Relaxed structures: Ni2CuAl4

In Ni2CuAl4, a fraction x of the Cu atoms was replaced by Rh. Every composition used one cell of 14 atoms with 2 of these sites, and the atoms and the lattice relaxed.

Ni2CuAl4 (I4/mmm), relaxed in PBEsol:
{"group": "I4/mmm", "cell": {"a": 2.77, "c": 24.398}, "sites": [["Al", "4e", 0, 0, 0.2064], ["Al", "4e", 0, 0, 0.3804], ["Cu", "2b", 0, 0, 0.5], ["Ni", "4e", 0, 0, 0.0608]]}

Ni2CuAl4 (I4/mmm), relaxed in HSE06:
{"group": "I4/mmm", "cell": {"a": 2.773, "c": 24.659}, "sites": [["Al", "4e", 0, 0, 0.2064], ["Al", "4e", 0, 0, 0.3801], ["Cu", "2b", 0, 0, 0.5], ["Ni", "4e", 0, 0, 0.0629]]}

Ni4CuRhAl8 (Cmmm), relaxed in PBEsol:
{"group": "Cmmm", "cell": {"a": 3.923, "b": 24.727, "c": 3.924}, "sites": [["Al", "4i", 0, 0.207, 0], ["Al", "4i", 0, 0.3787, 0], ["Al", "4j", 0, 0.1215, 0.5], ["Al", "4j", 0, 0.2928, 0.5], ["Cu", "2d", 0, 0, 0.5], ["Ni", "4i", 0, 0.0642, 0], ["Ni", "4j", 0, 0.4355, 0.5], ["Rh", "2b", 0, 0.5, 0]]}

Ni4CuRhAl8 (Cmmm), relaxed in HSE06:
{"group": "Cmmm", "cell": {"a": 3.965, "b": 24.541, "c": 3.963}, "sites": [["Al", "4i", 0, 0.2062, 0], ["Al", "4i", 0, 0.3804, 0], ["Al", "4j", 0, 0.12, 0.5], ["Al", "4j", 0, 0.2932, 0.5], ["Cu", "2d", 0, 0, 0.5], ["Ni", "4i", 0, 0.0652, 0], ["Ni", "4j", 0, 0.4346, 0.5], ["Rh", "2b", 0, 0.5, 0]]}

Ni2RhAl4 (I4/mmm), relaxed in r2SCAN:
{"group": "I4/mmm", "cell": {"a": 2.749, "c": 25.294}, "sites": [["Al", "4e", 0, 0, 0.208], ["Al", "4e", 0, 0, 0.3752], ["Ni", "4e", 0, 0, 0.0672], ["Rh", "2b", 0, 0, 0.5]]}

Ni2RhAl4 (I4/mmm), relaxed in PBEsol:
{"group": "I4/mmm", "cell": {"a": 2.75, "c": 25.316}, "sites": [["Al", "4e", 0, 0, 0.2077], ["Al", "4e", 0, 0, 0.3762], ["Ni", "4e", 0, 0, 0.0664], ["Rh", "2b", 0, 0, 0.5]]}

Ni2RhAl4 (started in I4/mmm), relaxed in HSE06:
{"group": "Fmmm", "cell": {"a": 4.011, "b": 4.012, "c": 24.199}, "sites": [["Al", "8i", 0, 0, 0.2062], ["Al", "8i", 0, 0, 0.3806], ["Ni", "8i", 0, 0, 0.0661], ["Rh", "4b", 0, 0, 0.5]]}
